Trigonal RbPrTe2 from first principles

This crystal was derived from RbPrS2 (R-3m) by replacing S by Te.

We optimised the atoms and lattice with plane-wave PBEsol in VASP, keeping the symmetry. We then ran PBEsol+U+SOC (VASP; U = 6 eV on Pr f) on the result. For comparison we relaxed it with the machine-learned potential SevenNet-0.

Computing times, on virtual CPUs of a shared Intel Xeon server
Method | k-points | One run
PBEsol (VASP) | 9×9×9 | 2.5 min on 6 CPUs
PBEsol+U+SOC (VASP) | 9×9×9 | 29 min on 8 CPUs
r2SCAN (VASP) | 9×9×9 | 3.5 min on 16 CPUs
mBEEF (VASP) | 9×9×9 | 16 min on 2 CPUs
SevenNet-0 | n/a | under 1 s on 1 CPU
One run is the wall time to compute the 4-atom cell from scratch, at fixed geometry with those k-points, plus any analysis of its bands, orbitals and charges, which differs between methods.

PBEsol: Without U the 4f levels lie too near the Fermi level. PBEsol+U+SOC: An open 4f shell can settle in one of several states; the spins' axis needn't be the easy one; the orbital moments and any gap depend on which of an open shell's states the run finds, which needn't be the lowest. The spins were started parallel, and another order may lie lower.

The crystal is trigonal (R-3m). Its primitive cell in POSCAR format:
RbPrTe2
1.0
2.2868 3.9609 0
-4.5737 0 0
0 -2.6406 8.4177
Te Rb Pr
2 1 1
Direct
0.47 0.235 0.705
0.53 0.765 0.295
0 0 0
0 0.5 0.5

Property | PBEsol | PBEsol+U+SOC | SevenNet-0
Band gap (eV) | 0.00 | 0.98 | n/a
Formation energy (eV/atom) | −1.323 | n/a | −1.450
Spin moment per atom (μB) | 0.50 | 0.48 | n/a
Volume per atom (Å³) | 38.12 | n/a | 40.86
Bulk modulus (GPa) | n/a | n/a | 21

It has no band gap in PBEsol, and the states at the Fermi level are mainly Pr f. The hybrid HSE06 in the program VASP has no result, as it failed a test of convergence.

At 0 K, SevenNet-0 finds no imaginary vibration in a supercell of 32 atoms.